Relaxed structures: Li4GeO4

In Li4GeO4, a fraction x of the Ge atoms was replaced by Si. Every composition used one cell of 18 atoms with 2 of these sites, and the atoms and the lattice relaxed.

Li4GeO4 (Cmcm), relaxed in LDA (VASP):
{"group": "Cmcm", "cell": {"a": 7.726, "b": 7.217, "c": 6.006}, "sites": [["Ge", "4c", 0, 0.3417, 0.25], ["Li", "8e", 0.16, 0, 0], ["Li", "8g", 0.1478, 0.2704, 0.75], ["O", "8f", 0, 0.2038, 0.0024], ["O", "8g", 0.1988, 0.4663, 0.25]]}

Li8SiGeO8 (Amm2), relaxed in LDA (VASP):
{"group": "Amm2", "cell": {"a": 5.91, "b": 7.598, "c": 7.202}, "sites": [["Ge", "2b", 0.5, 0, 0.6605], ["Li", "4d", 0, 0.1494, 0.7246], ["Li", "4e", 0.5, 0.1475, 0.2712], ["Li", "8f", 0.2428, 0.1614, 0.0013], ["O", "4c", 0.2313, 0, 0.2088], ["O", "4c", 0.2498, 0, 0.7993], ["O", "4d", 0, 0.1838, 0.4585], ["O", "4e", 0.5, 0.2014, 0.5354], ["Si", "2a", 0, 0, 0.3386]]}

Li4SiO4 (Cmcm), relaxed in LDA (VASP):
{"group": "Cmcm", "cell": {"a": 7.474, "b": 7.185, "c": 5.811}, "sites": [["Li", "8e", 0.1626, 0, 0], ["Li", "8g", 0.1493, 0.2763, 0.75], ["O", "8f", 0, 0.2057, 0.0159], ["O", "8g", 0.1864, 0.4562, 0.25], ["Si", "4c", 0, 0.3362, 0.25]]}
